Relaxed structures: Mo2GaC

In Mo2GaC, one Mo atom in 16 was replaced by In, Sb or Hf. All runs used one cell of 32 atoms, in which the atoms and the lattice relaxed.

In substituting for Mo in Mo2GaC (P63/mmc), 1 in 16, relaxed in r2SCAN:
{"group": "P3m1", "cell": {"a": 6.133, "c": 13.232}, "sites": [["C", "1b", "1/3", "2/3", 0.0028], ["C", "1b", "1/3", "2/3", 0.4946], ["C", "3d", 0.3276, 0.1638, 0.0008], ["C", "3d", 0.3277, 0.1639, 0.4947], ["Ga", "1a", 0, 0, 0.248], ["Ga", "1c", "2/3", "1/3", 0.7471], ["Ga", "3d", 0.1845, 0.3691, 0.7588], ["Ga", "3d", 0.5026, 0.0053, 0.2471], ["In", "1a", 0, 0, 0.625], ["Mo", "1a", 0, 0, 0.9084], ["Mo", "1c", "2/3", "1/3", 0.0866], ["Mo", "1c", "2/3", "1/3", 0.4104], ["Mo", "3d", 0.1627, 0.3254, 0.4063], ["Mo", "3d", 0.1661, 0.3322, 0.0896], ["Mo", "3d", 0.5002, 0.0003, 0.9159], ["Mo", "3d", 0.5035, 0.0071, 0.5792]]}

In substituting for Mo in Mo2GaC (P63/mmc), 1 in 16, relaxed in PBEsol:
{"group": "P3m1", "cell": {"a": 6.082, "c": 13.219}, "sites": [["C", "1b", "1/3", "2/3", 0.0025], ["C", "1b", "1/3", "2/3", 0.4943], ["C", "3d", 0.3275, 0.1638, 0.4948], ["C", "3d", 0.3281, 0.164, 0.001], ["Ga", "1a", 0, 0, 0.2478], ["Ga", "1c", "2/3", "1/3", 0.7473], ["Ga", "3d", 0.1833, 0.3666, 0.7587], ["Ga", "3d", 0.5021, 0.0042, 0.2472], ["In", "1a", 0, 0, 0.6234], ["Mo", "1a", 0, 0, 0.9091], ["Mo", "1c", "2/3", "1/3", 0.0869], ["Mo", "1c", "2/3", "1/3", 0.4103], ["Mo", "3d", 0.163, 0.3261, 0.4062], ["Mo", "3d", 0.1663, 0.3327, 0.0895], ["Mo", "3d", 0.5004, 0.0008, 0.9157], ["Mo", "3d", 0.5032, 0.0064, 0.5796]]}

Sb substituting for Mo in Mo2GaC (P63/mmc), 1 in 16, relaxed in r2SCAN:
{"group": "P3m1", "cell": {"a": 6.166, "c": 13.245}, "sites": [["C", "1b", "1/3", "2/3", 0.0045], ["C", "1b", "1/3", "2/3", 0.4947], ["C", "3d", 0.3259, 0.163, 0.0006], ["C", "3d", 0.3306, 0.1653, 0.4921], ["Ga", "1a", 0, 0, 0.2476], ["Ga", "1c", "2/3", "1/3", 0.7471], ["Ga", "3d", 0.0012, 0.5006, 0.2461], ["Ga", "3d", 0.1927, 0.3854, 0.7619], ["Mo", "1a", 0, 0, 0.9057], ["Mo", "1c", "2/3", "1/3", 0.0876], ["Mo", "1c", "2/3", "1/3", 0.4039], ["Mo", "3d", 0.1634, 0.3269, 0.4053], ["Mo", "3d", 0.1648, 0.3296, 0.089], ["Mo", "3d", 0.5005, 0.001, 0.9186], ["Mo", "3d", 0.5049, 0.0099, 0.5748], ["Sb", "1a", 0, 0, 0.6438]]}

Sb substituting for Mo in Mo2GaC (P63/mmc), 1 in 16, relaxed in PBEsol:
{"group": "P3m1", "cell": {"a": 6.11, "c": 13.218}, "sites": [["C", "1b", "1/3", "2/3", 0.0036], ["C", "1b", "1/3", "2/3", 0.4937], ["C", "3d", 0.3266, 0.1633, 0.0008], ["C", "3d", 0.3288, 0.1644, 0.4934], ["Ga", "1a", 0, 0, 0.2475], ["Ga", "1c", "2/3", "1/3", 0.7471], ["Ga", "3d", 0.1896, 0.3791, 0.7608], ["Ga", "3d", 0.5006, 0.0013, 0.2465], ["Mo", "1a", 0, 0, 0.9072], ["Mo", "1c", "2/3", "1/3", 0.0873], ["Mo", "1c", "2/3", "1/3", 0.4068], ["Mo", "3d", 0.1635, 0.327, 0.4054], ["Mo", "3d", 0.1655, 0.3311, 0.0891], ["Mo", "3d", 0.5007, 0.0015, 0.9176], ["Mo", "3d", 0.5035, 0.0071, 0.577], ["Sb", "1a", 0, 0, 0.6344]]}

Hf substituting for Mo in Mo2GaC (P63/mmc), 1 in 16, relaxed in r2SCAN:
{"group": "P3m1", "cell": {"a": 6.145, "c": 13.095}, "sites": [["C", "1b", "1/3", "2/3", 0.0036], ["C", "1b", "1/3", "2/3", 0.4974], ["C", "3d", 0.3285, 0.1642, 0.0001], ["C", "3d", 0.3319, 0.1659, 0.4966], ["Ga", "1a", 0, 0, 0.2496], ["Ga", "1c", "2/3", "1/3", 0.7499], ["Ga", "3d", 0.1767, 0.3534, 0.7539], ["Ga", "3d", 0.503, 0.0059, 0.2488], ["Hf", "1a", 0, 0, 0.5966], ["Mo", "1a", 0, 0, 0.9068], ["Mo", "1c", "2/3", "1/3", 0.087], ["Mo", "1c", "2/3", "1/3", 0.4131], ["Mo", "3d", 0.0014, 0.5007, 0.915], ["Mo", "3d", 0.1652, 0.3304, 0.0901], ["Mo", "3d", 0.1662, 0.3324, 0.4077], ["Mo", "3d", 0.5002, 0.0005, 0.5865]]}

Hf substituting for Mo in Mo2GaC (P63/mmc), 1 in 16, relaxed in PBEsol:
{"group": "P3m1", "cell": {"a": 6.095, "c": 13.08}, "sites": [["C", "1b", "1/3", "2/3", 0.0029], ["C", "1b", "1/3", "2/3", 0.4976], ["C", "3d", 0.329, 0.1645, 0.0002], ["C", "3d", 0.3329, 0.1664, 0.4967], ["Ga", "1a", 0, 0, 0.2496], ["Ga", "1c", "2/3", "1/3", 0.75], ["Ga", "3d", 0.1758, 0.3516, 0.7538], ["Ga", "3d", 0.5017, 0.0034, 0.2488], ["Hf", "1a", 0, 0, 0.5962], ["Mo", "1a", 0, 0, 0.9075], ["Mo", "1c", "2/3", "1/3", 0.0875], ["Mo", "1c", "2/3", "1/3", 0.412], ["Mo", "3d", 0.0007, 0.5004, 0.9146], ["Mo", "3d", 0.1655, 0.3311, 0.0898], ["Mo", "3d", 0.1663, 0.3326, 0.4083], ["Mo", "3d", 0.5002, 0.0004, 0.5867]]}
